Relaxed structures: SrPd6Si4

In SrPd6Si4, one Pd atom in 18 (12-fold site) was replaced by Ag or Pt. All runs used one cell of 33 atoms, in which the atoms and the lattice relaxed.

Ag substituting for Pd (12-fold site) in SrPd6Si4 (P-6m2), 1 in 18, relaxed in r2SCAN:
33
Lattice="3.5419 -6.1171 4.0348 3.5258 6.1069 4.0334 -7.0685 0.0089 4.0348" pbc="T T T"
Sr 3.534 -6.113 4.035
Pd -1.415 -3.255 4.035
Pd 1.427 -3.26 4.028
Si -3.539 -2.029 4.035
Sr -0.005 0.018 4.04
Pd -3.541 0.405 4.033
Pd -2.113 2.856 4.041
Pd 2.131 2.851 4.027
Si 0.039 4.051 4.086
Si -1.389 -4.889 6.045
Pd -3.534 -3.663 6.038
Si -0.067 -2.55 6.05
Pd -2.136 -1.22 6.037
Si 4.909 1.22 6.046
Si -3.533 3.637 6.047
Pd -1.413 4.887 6.042
Si 1.397 -4.863 6.057
Pd 3.542 -3.652 6.053
Pd -4.939 -1.221 6.061
Ag 2.115 -1.222 6.052
Pd 4.933 -1.242 6.05
Si -4.917 1.24 6.056
Si -2.165 1.249 6.052
Si 2.174 1.332 6.053
Pd -0.012 2.459 6.066
Si 3.539 3.646 6.058
Pd 1.405 4.891 6.065
Si -3.49 -2.06 8.017
Pd -1.405 -3.272 8.076
Sr -0.019 -0.006 8.063
Pd -3.531 0.401 8.062
Pd 3.536 0.392 8.075
Pd -2.122 2.863 8.07

Ag substituting for Pd (12-fold site) in SrPd6Si4 (P-6m2), 1 in 18, relaxed in PBEsol:
33
Lattice="3.5459 -6.1339 3.9326 3.5387 6.1292 3.9318 -7.0851 0.0039 3.9326" pbc="T T T"
Sr 3.54 -6.131 3.933
Pd -1.411 -3.272 3.933
Pd 1.42 -3.277 3.926
Si -3.551 -2.036 3.933
Sr -0.003 0.016 3.939
Pd -3.548 0.415 3.93
Pd -2.127 2.858 3.938
Pd 2.145 2.86 3.925
Si 0.039 4.065 3.978
Si -1.439 -4.929 5.892
Si 1.444 -4.907 5.904
Pd -3.543 -3.674 5.884
Pd 3.546 -3.656 5.899
Si -0.061 -2.494 5.897
Pd -4.95 -1.23 5.907
Pd -2.144 -1.226 5.883
Ag 2.12 -1.224 5.898
Pd 4.939 -1.244 5.898
Si -4.978 1.212 5.903
Si -2.12 1.224 5.898
Si 4.971 1.202 5.893
Si 2.129 1.299 5.9
Pd -0.01 2.469 5.914
Si -3.54 3.704 5.894
Si 3.548 3.71 5.905
Pd -1.41 4.901 5.89
Pd 1.41 4.905 5.913
Si -3.502 -2.067 7.819
Pd -1.404 -3.288 7.872
Sr -0.016 -0.006 7.858
Pd -3.539 0.412 7.859
Pd 3.547 0.408 7.871
Pd -2.134 2.864 7.866

Pt substituting for Pd (12-fold site) in SrPd6Si4 (P-6m2), 1 in 18, relaxed in r2SCAN:
33
Lattice="3.523 -6.1262 3.991 3.5444 6.1391 3.992 -7.0669 -0.0121 3.991" pbc="T T T"
Sr -0.001 0 0
Pd -1.413 -3.276 3.991
Pd 1.415 -3.274 3.978
Si -3.528 -2.055 3.991
Si 3.523 -2.028 4.001
Sr -0.008 0.003 3.978
Pd -3.533 0.396 3.991
Pd -2.11 2.842 4.004
Pd 2.119 2.856 3.995
Si -1.405 -4.906 5.992
Si 1.373 -4.897 5.983
Pd -3.533 -3.67 5.992
Pd 3.524 -3.662 5.984
Si 0.017 -2.437 5.985
Pd -4.933 -1.237 5.978
Pd -2.126 -1.236 5.988
Pt 2.103 -1.214 5.987
Pd 4.934 -1.22 5.99
Si -4.927 1.232 5.98
Si -2.136 1.234 5.987
Si 2.119 1.204 5.989
Si 4.928 1.26 5.991
Pd 0.008 2.46 5.986
Si -3.53 3.652 5.994
Si 3.547 3.67 5.982
Pd -1.395 4.892 5.996
Pd 1.412 4.896 5.982
Pd -1.413 -3.262 7.979
Si 3.519 -2.036 7.973
Sr -0.006 0.006 7.996
Pd -3.516 0.407 7.97
Pd 3.544 0.413 7.996
Pd -2.109 2.863 7.983

Pt substituting for Pd (12-fold site) in SrPd6Si4 (P-6m2), 1 in 18, relaxed in PBEsol:
33
Lattice="3.5343 -6.1377 3.9015 3.5488 6.1467 3.9026 -7.0825 -0.008 3.9015" pbc="T T T"
Sr 0 0 0
Pd -1.407 -3.285 3.902
Pd 1.41 -3.283 3.891
Si -3.536 -2.056 3.902
Si 3.534 -2.037 3.906
Sr -0.006 0.002 3.89
Pd -3.54 0.41 3.901
Pd -2.125 2.848 3.911
Pd 2.131 2.855 3.904
Si 1.427 -4.929 5.849
Pd -4.943 -1.238 5.844
Si -4.981 1.212 5.846
Si 3.55 3.722 5.848
Pd 1.41 4.904 5.849
Si -1.447 -4.934 5.858
Pd -3.541 -3.672 5.857
Pd 3.535 -3.668 5.851
Si 0.01 -2.405 5.852
Pd -2.134 -1.237 5.854
Pt 2.112 -1.219 5.853
Pd 4.944 -1.226 5.855
Si -2.098 1.212 5.853
Si 2.088 1.195 5.854
Si 4.982 1.23 5.857
Pd 0.005 2.467 5.851
Si -3.539 3.709 5.859
Pd -1.399 4.901 5.862
Pd -1.406 -3.272 7.802
Si 3.531 -2.041 7.8
Sr -0.004 0.005 7.815
Pd -3.529 0.417 7.794
Pd 3.549 0.421 7.814
Pd -2.125 2.861 7.804
